Orthorhombic BSiGeAs from first principles

BSiGeAs was modelled from BSi2As (I-42d) by making a 1 + 1 superlattice of Si and Ge (001) planes (on the ordered crystal's own axes).

HSE06: hybrid DFT (VASP), gave the structure
r2SCAN: meta-GGA DFT (VASP), relaxed for itself
PET-MAD-S 1.6: machine-learned potential, relaxed for itself
MN12-L: meta-GGA DFT (VASP), at the HSE06 geometry

Computing times, on virtual CPUs of a shared Intel Xeon server
Method | k-points | One run
HSE06 (VASP) | 3×3×3 | 5.6 min on 6 CPUs
r2SCAN (VASP) | 6×6×6 | 3.7 min on 1 CPU
MN12-L (VASP) | 6×6×6 | 5.3 min on 2 CPUs
MS2 (VASP) | 6×6×6 | 3 min on 1 CPU
PBE0-1/3 (VASP) | 3×3×3 | 1.8 min on 6 CPUs
PET-MAD-S 1.6 | n/a | under 1 s on 1 CPU
One run is the wall time to compute the 8-atom cell from scratch, at fixed geometry with those k-points, plus any analysis of its bands, orbitals and charges, which differs between methods. Semilocal runs correct the energies, forces and stresses of HSE06 (VASP) for a coarse k-mesh, and a single run's time leaves them out.

MN12-L is a nonseparable meta-GGA of the Minnesota family, fitted to molecules and solids. MN12-L typically makes a semiconductor's gap 0.8 eV too narrow. The HSE06 k-mesh is coarse, which can put its gap about 0.05 eV off.

The crystal is orthorhombic (I212121). Its primitive cell in POSCAR format:
BSiGeAs
1.0
5.162 0 0
0 5.152 0
2.581 2.576 5.0944
B Ge Si As
2 2 2 2
Direct
0.755 0.255 0.4901
0.995 0.995 0.0099
0.375 0.312 0.75
0.875 0.938 0.75
0.065 0.625 0.25
0.685 0.125 0.25
0.2533 0.7533 0.4934
0.4967 0.4967 0.0066

Si has 2 As at 2.40 and 2 B at 2.03 Å; Ge has 2 As at 2.44 and 2 B at 2.08 Å.

Property | Method and value
Band gap (eV) | HSE06 gives 0.66, r2SCAN gives 0.29, MN12-L gives 0.36
Formation energy (eV/atom) | HSE06 gives −0.030, r2SCAN gives −0.027, PET-MAD-S 1.6 gives −0.014
Volume per atom (Å³) | HSE06 gives 16.94, r2SCAN gives 17.02, PET-MAD-S 1.6 gives 17.04
Bulk modulus (GPa) | PET-MAD-S 1.6 gives 98

In HSE06 the valence edge is mainly B p, As p and Ge p. PBE0-1/3 typically makes a semiconductor's gap 1.1 eV too wide. The hybrid PBE0-1/3 in the program VASP disagrees on the band gap, giving 1.69 eV. PBEsol in the program GPAW disagrees on the band gap, giving 0.00 eV.

At 0 K, PET-MAD-S 1.6 finds no imaginary vibration in a supercell of 64 atoms.